Relaxed structures: RbBF4

In RbBF4, a fraction x of the Rb atoms was replaced by Ag. Every composition used one cell of 12 atoms with 2 of these sites, and the atoms and the lattice relaxed.

RbBF4 (Cmcm), relaxed in AM05 (SIESTA):
{"group": "Cmcm", "cell": {"a": 7.764, "b": 7.075, "c": 7.97}, "sites": [["B", "4c", 0, 0.1807, 0.75], ["F", "8f", 0, 0.2978, 0.6056], ["F", "8g", 0.1486, 0.0647, 0.75], ["Rb", "4c", 0, 0.3169, 0.25]]}

RbAgB2F8 (Amm2), unstable to distortion according to a learned potential, relaxed in r2SCAN (our DFT code):
{"group": "Amm2", "cell": {"a": 7.592, "b": 7.392, "c": 6.703}, "sites": [["Ag", "2b", 0.5, 0, 0.6673], ["B", "2a", 0, 0, 0.8272], ["B", "2b", 0.5, 0, 0.1742], ["F", "4c", 0.152, 0, 0.7064], ["F", "4c", 0.3523, 0, 0.2987], ["F", "4d", 0, 0.1537, 0.9479], ["F", "4e", 0.5, 0.1544, 0.0506], ["Rb", "2a", 0, 0, 0.3239]]}

RbAgB2F8 (Amm2), unstable to distortion according to a learned potential, relaxed in AM05 (SIESTA):
{"group": "Amm2", "cell": {"a": 7.673, "b": 7.456, "c": 6.747}, "sites": [["Ag", "2b", 0.5, 0, 0.6706], ["B", "2a", 0, 0, 0.8247], ["B", "2b", 0.5, 0, 0.177], ["F", "4c", 0.1515, 0, 0.703], ["F", "4c", 0.3522, 0, 0.3019], ["F", "4d", 0, 0.1541, 0.9454], ["F", "4e", 0.5, 0.1545, 0.0531], ["Rb", "2a", 0, 0, 0.3206]]}

AgBF4 (Cmcm), relaxed in AM05 (SIESTA):
{"group": "Cmcm", "cell": {"a": 7.076, "b": 6.413, "c": 7.312}, "sites": [["Ag", "4c", 0, 0.3323, 0.25], ["B", "4c", 0, 0.165, 0.75], ["F", "8f", 0, 0.2947, 0.5935], ["F", "8g", 0.1621, 0.0351, 0.75]]}
